Computed properties of Mo2PdTe3Se3 (R3)

This crystal was modelled from PdTeSe (P3m1) by replacing 66.7% of the Pd by Pt in an ordered pattern, then replacing Pt by Mo.

r2SCAN+rVV10: meta-GGA DFT (our DFT code), gave the structure
HSE06: hybrid DFT (VASP), at the r2SCAN+rVV10 geometry

Computing times, on virtual CPUs of a shared AMD EPYC server
Method | k-points | One run
r2SCAN+rVV10 (our DFT code) | 6×6×6 | 2.1 min on 2 CPUs
r2SCAN+rVV10+SOC (VASP) | 6×6×6 | not given
revTPSS (VASP) | 6×6×6 | not given
MS-PBEl (VASP) | 6×6×6 | not given
HSE06 (VASP) | 6×6×6 | not given
One run is the wall time to compute the 9-atom cell from scratch, at fixed geometry with those k-points, plus any analysis of its bands, orbitals and charges, which differs between methods. HSE06 (VASP) takes its exact exchange from every second k-point along each axis.

The cell's proportions changed by 29% as it relaxed. A machine-learned potential finds that this structure, once disturbed, distorts and gains at least 133 meV per atom. r2SCAN+rVV10 tends to overstate a metal's moments. HSE06 tends to make a metal's bands too wide and its moments too large, so a GGA is often nearer to measurement. The density of states is a broadened average over interpolated bands, and can be 20% or more from the value at the Fermi level itself. Bulk Mo2PdTe3Se3 was computed with parallel spins. At its relaxed geometry under rVV10, one antiparallel start ends within 15 meV per magnetic atom, so the true order is left open. That test may not hold for r2SCAN+rVV10, which finds much larger moments.

Property | Method and value
Formation energy (eV/atom) | r2SCAN+rVV10 gives −0.237
Spin moment per atom (μB) | r2SCAN+rVV10 gives 0.44, HSE06 gives 0.44
Volume per atom (Å³) | r2SCAN+rVV10 gives 24.63
Density of states at E_F (states/eV per atom) | r2SCAN+rVV10 gives 0.47, HSE06 gives 0.26

It has no band gap in r2SCAN+rVV10, and the states at the Fermi level are mainly Mo d and Te p. It has none in HSE06 either. MS-PBEl in the program VASP disagrees on the spin moment per atom, giving 0.00 μB. Local-orbital LDA in the program GPAW disagrees on the spin moment per atom, giving 0.00 μB.

At 0 K, r2SCAN+rVV10 finds it unstable, with imaginary vibration at the zone centre (down to 86i cm⁻¹).

data_Mo2PdTe3Se3
_symmetry_space_group_name_H-M 'R3'
_symmetry_Int_Tables_number 146
_cell_length_a 6.434
_cell_length_b 6.434
_cell_length_c 18.548
_cell_angle_alpha 90
_cell_angle_beta 90
_cell_angle_gamma 120
loop_
_atom_site_label
_atom_site_fract_x
_atom_site_fract_y
_atom_site_fract_z
Se1 0.3278 0.3257 0.2554
Mo1 0 0 0.9925
Mo2 0 0 0.6579
Pd1 0 0 0.3372
Te1 0.0009 0.3368 0.091